Relaxed structures: SrTiO3

A uniaxial stress strained SrTiO3 along [001]. Positive strain is tensile. The atoms and the rest of the lattice relaxed, so that the only stress is the imposed one.

SrTiO3 (Pm-3m), +0.5% uniaxial strain along [001], relaxed in PBE (VASP):
{"group": "P4/mmm", "cell": {"a": 3.937, "c": 3.961}, "sites": [["O", "1c", 0.5, 0.5, 0], ["O", "2e", 0, 0.5, 0.5], ["Sr", "1a", 0, 0, 0], ["Ti", "1d", 0.5, 0.5, 0.5]]}

SrTiO3 (Pm-3m), +1.5% uniaxial strain along [001], relaxed in PBE (VASP):
{"group": "P4/mmm", "cell": {"a": 3.928, "c": 4.0}, "sites": [["O", "1c", 0.5, 0.5, 0], ["O", "2e", 0, 0.5, 0.5], ["Sr", "1a", 0, 0, 0], ["Ti", "1d", 0.5, 0.5, 0.5]]}

SrTiO3 (Pm-3m), +1.5% uniaxial strain along [001], other dimensions held, relaxed in PBE (VASP):
{"group": "P4/mmm", "cell": {"a": 3.941, "c": 4.0}, "sites": [["O", "1c", 0.5, 0.5, 0], ["O", "2e", 0, 0.5, 0.5], ["Sr", "1a", 0, 0, 0], ["Ti", "1d", 0.5, 0.5, 0.5]]}
